Relaxed structures: Ta4C3

In Ta4C3, one C atom in 12 (site 1 of 3) was replaced by N, P or Cl. All runs used one cell of 28 atoms, in which the atoms and the lattice relaxed.

Ta4C3 (R3m), relaxed in PBE (VASP):
{"group": "R3m", "cell": {"a": 3.131, "c": 30.758}, "sites": [["C", "3a", 0, 0, 0.0041], ["C", "3a", 0, 0, 0.4974], ["C", "3a", 0, 0, 0.9154], ["Ta", "3a", 0, 0, 0.2055], ["Ta", "3a", 0, 0, 0.3755], ["Ta", "3a", 0, 0, 0.6266], ["Ta", "3a", 0, 0, 0.7904]]}

N substituting for C (site 1 of 3) in Ta4C3 (R3m), 1 in 12, relaxed in PBE (VASP):
{"group": "R3m", "cell": {"a": 6.261, "c": 30.673}, "sites": [["C", "3a", 0, 0, 0.004], ["C", "3a", 0, 0, 0.915], ["C", "9b", 0.0001, 0.5, 0.4974], ["C", "9b", 0.0002, 0.5001, 0.0041], ["C", "9b", 0.167, 0.334, 0.2484], ["N", "3a", 0, 0, 0.498], ["Ta", "3a", 0, 0, 0.2057], ["Ta", "3a", 0, 0, 0.3758], ["Ta", "3a", 0, 0, 0.6264], ["Ta", "3a", 0, 0, 0.7903], ["Ta", "9b", 0.1668, 0.3335, 0.9598], ["Ta", "9b", 0.167, 0.3339, 0.7089], ["Ta", "9b", 0.1673, 0.3347, 0.1237], ["Ta", "9b", 0.1687, 0.3374, 0.5392]]}

P substituting for C (site 1 of 3) in Ta4C3 (R3m), 1 in 12, relaxed in PBE (VASP):
{"group": "R3m", "cell": {"a": 6.339, "c": 30.884}, "sites": [["C", "3a", 0, 0, 0.496], ["C", "3a", 0, 0, 0.5832], ["C", "9b", 0.1675, 0.335, 0.8294], ["C", "9b", 0.1677, 0.3354, 0.9174], ["C", "9b", 0.1681, 0.3363, 0.3351], ["P", "3a", 0, 0, 0.0068], ["Ta", "3a", 0, 0, 0.1251], ["Ta", "3a", 0, 0, 0.2944], ["Ta", "3a", 0, 0, 0.7085], ["Ta", "3a", 0, 0, 0.8735], ["Ta", "9b", 0.0017, 0.5009, 0.8733], ["Ta", "9b", 0.0102, 0.5051, 0.2911], ["Ta", "9b", 0.1674, 0.3348, 0.459], ["Ta", "9b", 0.1815, 0.3631, 0.0456]]}

Cl substituting for C (site 1 of 3) in Ta4C3 (R3m), 1 in 12, relaxed in PBE (VASP):
{"group": "R3m", "cell": {"a": 6.326, "c": 31.079}, "sites": [["C", "3a", 0, 0, 0.4211], ["C", "3a", 0, 0, 0.5044], ["C", "9b", 0.0001, 0.5001, 0.5034], ["C", "9b", 0.0015, 0.5007, 0.9974], ["C", "9b", 0.1667, 0.3334, 0.7481], ["Cl", "3a", 0, 0, 0.9963], ["Ta", "3a", 0, 0, 0.1257], ["Ta", "3a", 0, 0, 0.2923], ["Ta", "3a", 0, 0, 0.7044], ["Ta", "3a", 0, 0, 0.8748], ["Ta", "9b", 0.0008, 0.5004, 0.8743], ["Ta", "9b", 0.0314, 0.5157, 0.2855], ["Ta", "9b", 0.1694, 0.3388, 0.4598], ["Ta", "9b", 0.1823, 0.3645, 0.0452]]}
